Li2Ni2F7 (Ima2)

The starting structure is that of Na2MgAlF7 (Ima2), with Mg replaced by Ni, Na replaced by Li, and Al replaced by Ni.

VASP relaxed the atoms and the lattice in PBE+U, with PBE PAW potentials (Li_sv, F, Ni_pv), a 520 eV cutoff, Gaussian smearing of 0.05 eV, U = 6.2 eV on Ni d and 5×5×5 k-points along the computed cell's own vectors. r2SCAN was run once at that geometry, with no U, from the same starting spins. The spins are collinear and spin–orbit coupling is left out, so no moment has an orbital part. An atom's moment is the part within a sphere round it, so the atoms' moments needn't add up to the cell's. In a test, such moments on V to Ni lay typically 0.2 to 0.4 μB from measured ordered moments. In a test, a search of spin orders like the one below ended with antiparallel spins for three in four known antiferromagnets, and with parallel ones for seven in eight ferromagnets.

Computing times, on virtual CPUs of a shared server
Method | k-points | Work | Runs | Total CPU time
PBE+U (VASP) | 5×5×5 | 1 cell of 22 atoms, relaxed | 16 | 44 h
r2SCAN (VASP) | 5×5×5 | 1 cell of 22 atoms, fixed geometry | 1 | 18 h
A total includes any relaxation, mostly from another method's geometry, and further runs for band edges, spin states, other properties or references, whose cells and meshes can differ.

The atoms moved far, or the cell changed much in shape, as it relaxed. So its bonds may not be those of the starting structure. The PBE+U formation energy is against the pure elements, each relaxed by the same method but with no U on Ni. It includes the fitted corrections of Wang et al. (2021) that the Materials Project uses: −0.462 eV for each F and −2.541 eV for each Ni. In a test on known compounds, such values lay typically 0.05 eV per atom from measured enthalpies, and over 0.18 in one case of ten. It doesn't show whether the crystal is stable against other compounds.

Property | Method and value
Net spin moment of the 22-atom cell | PBE+U gives 2.00 μB, r2SCAN gives 1.90 μB
Formation energy | PBE+U gives −2.481 eV/atom
Volume | PBE+U gives 11.92 Å³ per atom

In PBE+U the state given has antiparallel spins that don't cancel, and a gap at the computed k-points. Its spins started with sizes of 3 μB on Ni. The crystal was first relaxed from a start with parallel spins, and two other patterns of signs were then tried at that geometry. The lower lay 38 meV per atom of Ni below the first state, so it was relaxed in its turn and is the one given. The first had parallel spins, with a net moment of 10.00 μB for this cell. An order that wasn't tried may lie lower. The same was done from low starting moments on Ni, which ended 13 meV per atom higher, with up to 1.8 μB on Ni. The relaxation kept the symmetry of the atoms and their starting spins. Any distortions of under 0.02 Å were then averaged out.

The crystal is orthorhombic (Ima2). Its 22-atom cell in fractional coordinates:
a, b, c = 7.245, 7.245, 7.245 Å; α, β, γ = 87.75°, 124.32°, 118.39°
Li 0.9902 0.0835 0.4068
Li 0.6767 0.5835 0.5932
Li 0.9846 0.9846 0
Li 0.9846 0.4846 0.5
F 0.5155 0.9474 0.3257
F 0.6217 0.1898 0.6743
F 0.6217 0.4474 0.9319
F 0.5155 0.6898 0.0681
F 0.1391 0.5794 0.331
F 0.2484 0.8081 0.669
F 0.2484 0.0794 0.9403
F 0.1391 0.3081 0.0597
F 0.0022 0.6333 0.8689
F 0.7644 0.1333 0.1311
F 0.655 0.459 0.3401
F 0.1189 0.3149 0.6599
F 0.1189 0.959 0.304
F 0.655 0.8149 0.696
Ni 0.8859 0.3842 0.0017
Ni 0.3826 0.8842 0.9983
Ni 0.3907 0.3907 0
Ni 0.3907 0.8907 0.5

Spin moments in μB, in the same order of atoms:
PBE+U: 0.00 0.00 0.00 0.00 0.10 0.10 0.10 0.10 0.06 0.06 0.06 0.06 −0.03 −0.03 0.09 0.09 0.09 0.09 −1.81 −1.81 2.32 2.32
r2SCAN: 0.00 0.00 0.00 0.00 0.10 0.10 0.10 0.10 0.06 0.06 0.06 0.06 −0.07 −0.07 0.08 0.08 0.08 0.08 −1.63 −1.63 2.14 2.14